Relaxed structures: Ga3Al3PAs5

One point defect at a time was put into Ga3Al3PAs5: P-on-Al antisite (site 1 of 2); Ga vacancy (next to 3 As and 1 P); Ga-on-As antisite (next to 4 Al). The perfect cell has 24 atoms. Its lattice was held, and the atoms relaxed.

Ga3Al3PAs5 (Pmm2), relaxed in PBEsol (our DFT code):
{"group": "Pmm2", "cell": {"a": 3.984, "b": 11.96, "c": 5.617}, "sites": [["Al", "1a", 0, 0, 0.0021], ["Al", "2h", 0.5, 0.1684, 0.5019], ["As", "1c", 0.5, 0, 0.7499], ["As", "2g", 0, 0.1697, 0.2494], ["As", "2h", 0.5, 0.3368, 0.7501], ["Ga", "1d", 0.5, 0.5, 0.4873], ["Ga", "2g", 0, 0.34, 0.0033], ["P", "1b", 0, 0.5, 0.2512]]}

Ga3Al3PAs5 (Pmm2), relaxed in LDA (GPAW):
{"group": "Pmm2", "cell": {"a": 3.964, "b": 11.895, "c": 5.588}, "sites": [["Al", "1a", 0, 0, 0.0017], ["Al", "2h", 0.5, 0.168, 0.5017], ["As", "1c", 0.5, 0, 0.7501], ["As", "2g", 0, 0.169, 0.25], ["As", "2h", 0.5, 0.336, 0.7496], ["Ga", "1d", 0.5, 0.5, 0.4885], ["Ga", "2g", 0, 0.3391, 0.003], ["P", "1b", 0, 0.5, 0.251]]}

A neutral P-on-Al antisite (site 1 of 2) in Ga3Al3PAs5 (Pmm2), 24-atom cell, relaxed in PBEsol (our DFT code):
24
Lattice="-3.984 0 -5.6173 3.984 0 -5.6173 0 -11.9596 0" pbc="T T T"
Ga 0.002 -7.886 -11.211
Al -0.003 -0.008 -11.219
As -0.057 -9.928 -9.844
P -0.011 -5.975 -9.826
As -0.012 -2.035 -9.836
Al -1.992 -9.95 -8.369
P 1.992 -9.944 -8.418
Al -1.992 -2.018 -8.408
As -1.992 -7.925 -7.007
As 1.992 -7.906 -7.023
As -1.992 -4.028 -7.012
As 1.992 -4.026 -7.038
As -1.992 -0.01 -7.003
As 1.992 -0.033 -7.022
Ga -0.002 -7.886 -5.594
Ga 0.01 -4.065 -5.605
Ga 3.974 -4.065 -5.605
Al 0.003 -0.008 -5.601
As 0.057 -9.928 -4.226
P 0.011 -5.975 -4.209
As 0.012 -2.035 -4.219
Ga -1.992 -5.969 -2.908
Ga 1.992 -5.974 -2.874
Al -1.992 -2.02 -2.825

A neutral P-on-Al antisite (site 1 of 2) in Ga3Al3PAs5 (Pmm2), 24-atom cell, relaxed in LDA (GPAW):
24
Lattice="-3.9637 0 -5.5883 3.9637 0 -5.5883 0 -11.895 0" pbc="T T T"
Ga 0.002 -7.855 -11.154
Al -0.004 -0.007 -11.163
As -0.061 -9.884 -9.789
P -0.012 -5.942 -9.777
As -0.012 -2.015 -9.782
P 1.982 -9.895 -8.377
Al -1.982 -2.003 -8.365
Al -1.982 -9.901 -8.324
As -1.982 -7.891 -6.973
As 1.982 -7.871 -6.991
As -1.982 -3.997 -6.978
As 1.982 -3.994 -7.006
As -1.982 -0.011 -6.964
As 1.982 -0.036 -6.985
Ga -0.002 -7.855 -5.566
Ga 0.011 -4.032 -5.578
Ga 3.953 -4.032 -5.578
Al 0.004 -0.007 -5.575
As 0.061 -9.884 -4.201
P 0.012 -5.942 -4.188
As 0.012 -2.015 -4.194
Ga -1.982 -5.935 -2.887
Ga 1.982 -5.942 -2.851
Al -1.982 -2.005 -2.814

A neutral P-on-Al antisite (site 1 of 2) in Ga3Al3PAs5 (Pmm2), 24-atom cell, relaxed in r2SCAN (VASP):
24
Lattice="-3.9868 0 -5.6275 3.9868 0 -5.6275 0 -11.9646 0" pbc="T T T"
Ga 0.001 -7.889 -11.235
Al 0 -0.013 -11.24
As -0.067 -9.935 -9.875
P -0.01 -5.976 -9.846
As -0.006 -2.03 -9.845
Al -1.993 -9.953 -8.393
P 1.993 -9.954 -8.434
Al -1.993 -2.014 -8.425
As -1.993 -7.934 -7.025
As 1.993 -7.899 -7.04
As -1.993 -4.022 -7.027
As 1.993 -4.026 -7.047
As 1.993 -0.064 -7.011
As -1.993 -0.006 -7.019
Ga -0.001 -7.889 -5.608
Ga 0.01 -4.061 -5.613
Ga 3.977 -4.061 -5.613
Al 0 -0.013 -5.612
As 0.067 -9.935 -4.247
P 0.01 -5.976 -4.218
As 0.006 -2.03 -4.217
Ga -1.993 -5.965 -2.912
Ga 1.993 -5.974 -2.875
Al -1.993 -2.027 -2.822

A neutral Ga vacancy (next to 3 As and 1 P) in Ga3Al3PAs5 (Pmm2), 24-atom cell, relaxed in PBEsol (our DFT code):
23
Lattice="-3.984 0 -5.6173 3.984 0 -5.6173 0 -11.9596 0" pbc="T T T"
Al 0 -11.826 -11.206
Ga 0 -4.174 -11.166
As 0 -9.622 -9.999
P 0 -6.189 -9.882
As 0 -2.01 -9.873
Al -1.94 -9.868 -8.444
Al 1.94 -9.868 -8.444
Al -1.986 -2.016 -8.402
Al 1.986 -2.016 -8.402
As -1.986 -11.924 -7.049
As 1.986 -11.924 -7.049
As -1.991 -4.064 -7.029
As 1.991 -4.064 -7.029
As -2.12 -7.95 -6.898
As 2.12 -7.95 -6.898
Al 0 -11.943 -5.608
Ga 0 -7.913 -5.615
Ga 0 -4.102 -5.579
As 0 -9.929 -4.195
P 0 -6.013 -4.181
As 0 -2.038 -4.226
Ga -2.016 -6.069 -2.873
Ga 2.016 -6.069 -2.873

A neutral Ga vacancy (next to 3 As and 1 P) in Ga3Al3PAs5 (Pmm2), 24-atom cell, relaxed in LDA (GPAW):
23
Lattice="-3.9637 0 -5.5883 3.9637 0 -5.5883 0 -11.895 0" pbc="T T T"
Al 0 -11.759 -11.152
Ga 0 -4.153 -11.115
As 0 -9.563 -9.944
P 0 -6.19 -9.851
As 0 -1.996 -9.823
Al -1.932 -9.813 -8.397
Al 1.932 -9.813 -8.397
Al -1.975 -2.001 -8.363
Al 1.975 -2.001 -8.363
As -1.974 -11.857 -7.012
As 1.974 -11.857 -7.012
As -1.979 -4.037 -6.998
As 1.979 -4.037 -6.998
As -2.117 -7.911 -6.854
As 2.117 -7.911 -6.854
Al 0 -11.878 -5.579
Ga 0 -7.878 -5.583
Ga 0 -4.068 -5.554
As 0 -9.882 -4.167
P 0 -5.978 -4.157
As 0 -2.018 -4.2
Ga -2.011 -6.04 -2.853
Ga 2.011 -6.04 -2.853

A neutral Ga vacancy (next to 3 As and 1 P) in Ga3Al3PAs5 (Pmm2), 24-atom cell, relaxed in r2SCAN (VASP):
23
Lattice="-3.9868 0 -5.6275 3.9868 0 -5.6275 0 -11.9646 0" pbc="T T T"
Ga 0 -4.13 -11.224
As 0 -9.782 -9.995
P 0 -6.075 -9.883
As 0 -2.01 -9.878
Al -1.934 -9.918 -8.461
Al 1.934 -9.918 -8.461
Al -1.982 -2.017 -8.436
Al 1.982 -2.017 -8.436
As -1.974 -11.954 -7.055
As 1.974 -11.954 -7.055
As -1.975 -7.955 -6.981
As 1.975 -7.955 -6.981
As -1.984 -4.036 -7.029
As 1.984 -4.036 -7.029
Al 0 -11.958 -5.613
Ga 0 -4.079 -5.59
Ga 0 -7.91 -5.535
As 0 -9.952 -4.176
P 0 -5.985 -4.164
As 0 -2.027 -4.214
Ga -2.028 -6.023 -2.875
Ga 2.028 -6.023 -2.875
Al 0 -11.898 -0.016

A neutral Ga-on-As antisite (next to 4 Al) in Ga3Al3PAs5 (Pmm2), 24-atom cell, spin-polarized, relaxed in PBEsol (our DFT code):
{"group": "Amm2", "cell": {"a": 11.96, "b": 7.968, "c": 11.235}, "sites": [["Al", "4c", 0.1692, 0, 0.4989], ["Al", "4c", 0.1719, 0, 0.9989], ["Al", "4d", 0, 0.2488, 0.2451], ["As", "2a", 0, 0, 0.3758], ["As", "4c", 0.3372, 0, 0.3745], ["As", "4c", 0.3391, 0, 0.8749], ["As", "8f", 0.1715, 0.2498, 0.6254], ["Ga", "2a", 0, 0, 0.8789], ["Ga", "2b", 0.5, 0, 0.0083], ["Ga", "2b", 0.5, 0, 0.5064], ["Ga", "8f", 0.3409, 0.2497, 0.7489], ["P", "4e", 0.5, 0.2497, 0.6244]]}

A neutral Ga-on-As antisite (next to 4 Al) in Ga3Al3PAs5 (Pmm2), 24-atom cell, spin-polarized, relaxed in LDA (GPAW):
{"group": "Amm2", "cell": {"a": 11.895, "b": 7.927, "c": 11.177}, "sites": [["Al", "4c", 0.1687, 0, 0.4987], ["Al", "4c", 0.1715, 0, 0], ["Al", "4d", 0, 0.249, 0.2451], ["As", "2a", 0, 0, 0.3752], ["As", "4c", 0.3365, 0, 0.3746], ["As", "4c", 0.3381, 0, 0.8753], ["As", "8f", 0.171, 0.2495, 0.6249], ["Ga", "2a", 0, 0, 0.8785], ["Ga", "2b", 0.5, 0, 0.008], ["Ga", "2b", 0.5, 0, 0.5056], ["Ga", "8f", 0.3399, 0.2495, 0.7492], ["P", "4e", 0.5, 0.2495, 0.6245]]}

A neutral Ga-on-As antisite (next to 4 Al) in Ga3Al3PAs5 (Pmm2), 24-atom cell, spin-polarized, relaxed in r2SCAN (VASP):
{"group": "Amm2", "cell": {"a": 11.965, "b": 7.974, "c": 11.255}, "sites": [["Al", "4c", 0.1691, 0, 0.4998], ["Al", "4c", 0.1726, 0, 0.9987], ["Al", "4d", 0, 0.2467, 0.2461], ["As", "2a", 0, 0, 0.377], ["As", "4c", 0.3366, 0, 0.3751], ["As", "4c", 0.3388, 0, 0.8742], ["As", "8f", 0.1709, 0.2496, 0.1251], ["Ga", "2a", 0, 0, 0.8778], ["Ga", "2b", 0.5, 0, 0.0071], ["Ga", "2b", 0.5, 0, 0.5061], ["Ga", "8f", 0.3405, 0.2498, 0.2487], ["P", "4e", 0.5, 0.2498, 0.1244]]}
